Relaxed structures: TiIrO4

Films of TiIrO4 with (010) faces were cut to different thicknesses. Each has the bulk's composition, and bare surfaces. Indices refer to the conventional cell of the ordered crystal (Cmmm). On the tetragonal axes of the simpler crystal in which Ti and Ir aren't told apart, (010) is of the type {110}. The in-plane lattice was held at the bulk's, and all atoms relaxed.

The (010) surface of TiIrO4 (Cmmm), 6.5 Å film, relaxed in PBEsol (GPAW):
12
Lattice="3.0604 0 0 0 6.4059 0 0 0 18.736" pbc="T T F"
O 1.53 3.203 6.427
O 0 1.208 7.649
Ir 0 3.203 7.593
O 0 5.198 7.649
Ti 1.53 0 7.975
O 1.53 3.203 8.948
O 1.53 0 9.788
Ti 1.53 3.203 10.761
Ir 0 0 11.143
O 0 1.995 11.087
O 0 4.411 11.087
O 1.53 0 12.309
